Computed properties of CaMgGa4 (P6/mmm)

CaMgGa4 was built from SrMgGa4 (P6/mmm) by replacing Sr by Ca.

Method
The geometry is from r2SCAN (VASP, 520 eV cutoff) under symmetry constraints. Values from the machine-learned potential PET-OMAD-S and SCAN+rVV10 (VASP) follow a separate relaxation.

Computing times, on virtual CPUs of a shared Intel Xeon server
Method | k-points | One run
r2SCAN (VASP) | 9×9×5 | not given
r2SCAN (GPAW) | 9×9×5 | 3.2 min on 2 CPUs
SCAN+rVV10 (VASP) | 9×9×5 | not given
PET-OMAD-S | n/a | under 1 s on 1 CPU
One run is the wall time to compute the 6-atom cell from scratch, at fixed geometry with those k-points, plus any analysis of its bands, orbitals and charges, which differs between methods.

SCAN+rVV10 is the meta-GGA SCAN with nonlocal correlation for dispersion forces. The density of states is a broadened average over interpolated bands, and can be 20% or more from the value at the Fermi level itself.

Structure
data_CaMgGa4
_symmetry_space_group_name_H-M 'P6/mmm'
_symmetry_Int_Tables_number 191
_cell_length_a 4.498
_cell_length_b 4.498
_cell_length_c 6.767
_cell_angle_alpha 90
_cell_angle_beta 90
_cell_angle_gamma 120
loop_
_atom_site_label
_atom_site_fract_x
_atom_site_fract_y
_atom_site_fract_z
Mg1 0 0 0.5
Ga1 0.3333 0.6667 0.2869
Ca1 0 0 0

Stability
At 0 K, PET-OMAD-S finds no imaginary vibration in a supercell of 48 atoms.

Properties
Property | Method and value
Formation energy (eV/atom) | r2SCAN gives −0.342, PET-OMAD-S gives −0.342, SCAN+rVV10 gives −0.390
Volume per atom (Å³) | r2SCAN gives 19.76, PET-OMAD-S gives 19.34, SCAN+rVV10 gives 19.40
Bulk modulus (GPa) | PET-OMAD-S gives 48
Density of states at E_F (states/eV per atom) | r2SCAN gives 0.38, SCAN+rVV10 gives 0.38

It has no band gap in r2SCAN.